Relaxed structures: Co2InAg3Cu4

In Co2InAg3Cu4, every Cu atom was replaced by Al, Ru or Au. Each began in the structure of Co2InAg3Cu4, and the atoms and the lattice relaxed within its symmetry.

Co2InAg3Cu4 (Amm2), spin-polarized, relaxed in r2SCAN:
{"group": "Amm2", "cell": {"a": 4.003, "b": 4.0, "c": 17.718}, "sites": [["Ag", "2a", 0, 0, 0.3139], ["Ag", "2b", 0.5, 0, 0.1879], ["Ag", "2b", 0.5, 0, 0.8139], ["Co", "2a", 0, 0, 0.4988], ["Co", "2b", 0.5, 0, 0.9991], ["Cu", "2a", 0, 0, 0.0819], ["Cu", "2a", 0, 0, 0.917], ["Cu", "2b", 0.5, 0, 0.4168], ["Cu", "2b", 0.5, 0, 0.582], ["In", "2a", 0, 0, 0.6886]]}

Co2InAg3Cu4 (Amm2), spin-polarized, relaxed in PBEsol:
{"group": "Amm2", "cell": {"a": 4.028, "b": 4.027, "c": 16.865}, "sites": [["Ag", "2a", 0, 0, 0.3145], ["Ag", "2b", 0.5, 0, 0.1874], ["Ag", "2b", 0.5, 0, 0.8145], ["Co", "2a", 0, 0, 0.4989], ["Co", "2b", 0.5, 0, 0.9987], ["Cu", "2a", 0, 0, 0.0806], ["Cu", "2a", 0, 0, 0.9184], ["Cu", "2b", 0.5, 0, 0.418], ["Cu", "2b", 0.5, 0, 0.5806], ["In", "2a", 0, 0, 0.6885]]}

Co2InAg3Al4 (Amm2), spin-polarized, relaxed in PBEsol:
{"group": "Amm2", "cell": {"a": 4.045, "b": 4.04, "c": 18.126}, "sites": [["Ag", "2a", 0, 0, 0.3171], ["Ag", "2b", 0.5, 0, 0.1847], ["Ag", "2b", 0.5, 0, 0.8139], ["Al", "2a", 0, 0, 0.0743], ["Al", "2a", 0, 0, 0.9207], ["Al", "2b", 0.5, 0, 0.4203], ["Al", "2b", 0.5, 0, 0.5743], ["Co", "2a", 0, 0, 0.4949], ["Co", "2b", 0.5, 0, 0.9997], ["In", "2a", 0, 0, 0.7]]}

Co2InAg3Ru4 (Amm2), spin-polarized, unstable to distortion according to a learned potential, relaxed in PBEsol:
{"group": "Amm2", "cell": {"a": 3.823, "b": 3.823, "c": 19.532}, "sites": [["Ag", "2a", 0, 0, 0.308], ["Ag", "2b", 0.5, 0, 0.1938], ["Ag", "2b", 0.5, 0, 0.8082], ["Co", "2a", 0, 0, 0.5004], ["Co", "2b", 0.5, 0, 0.0001], ["In", "2a", 0, 0, 0.6901], ["Ru", "2a", 0, 0, 0.0833], ["Ru", "2a", 0, 0, 0.9166], ["Ru", "2b", 0.5, 0, 0.4161], ["Ru", "2b", 0.5, 0, 0.5834]]}

Co2InAg3Au4 (Amm2), spin-polarized, not the ground state, unstable to distortion according to a learned potential, relaxed in PBEsol:
{"group": "Amm2", "cell": {"a": 4.075, "b": 4.07, "c": 19.307}, "sites": [["Ag", "2a", 0, 0, 0.6947], ["Ag", "2b", 0.5, 0, 0.1945], ["Ag", "2b", 0.5, 0, 0.8026], ["Au", "2a", 0, 0, 0.0878], ["Au", "2a", 0, 0, 0.9126], ["Au", "2b", 0.5, 0, 0.4129], ["Au", "2b", 0.5, 0, 0.5888], ["Co", "2a", 0, 0, 0.5015], ["Co", "2b", 0.5, 0, 0.001], ["In", "2a", 0, 0, 0.3037]]}

Co2InAg3Ru4 (Amm2), held on the lattice of Co2InAg3Cu4, spin-polarized, relaxed in r2SCAN:
{"group": "Amm2", "cell": {"a": 4.003, "b": 4.0, "c": 17.716}, "sites": [["Ag", "2a", 0, 0, 0.6937], ["Ag", "2b", 0.5, 0, 0.1936], ["Ag", "2b", 0.5, 0, 0.8048], ["Co", "2a", 0, 0, 0.5], ["Co", "2b", 0.5, 0, 0.9992], ["In", "2a", 0, 0, 0.309], ["Ru", "2a", 0, 0, 0.084], ["Ru", "2a", 0, 0, 0.9159], ["Ru", "2b", 0.5, 0, 0.4159], ["Ru", "2b", 0.5, 0, 0.5838]]}

Co2InAg3Ru4 (Amm2), held on the lattice of Co2InAg3Cu4, spin-polarized, relaxed in PBEsol:
{"group": "Amm2", "cell": {"a": 4.028, "b": 4.027, "c": 16.87}, "sites": [["Ag", "2a", 0, 0, 0.3072], ["Ag", "2b", 0.5, 0, 0.1944], ["Ag", "2b", 0.5, 0, 0.8075], ["Co", "2a", 0, 0, 0.4995], ["Co", "2b", 0.5, 0, 0.9996], ["In", "2a", 0, 0, 0.6917], ["Ru", "2a", 0, 0, 0.0806], ["Ru", "2a", 0, 0, 0.9195], ["Ru", "2b", 0.5, 0, 0.4194], ["Ru", "2b", 0.5, 0, 0.5807]]}
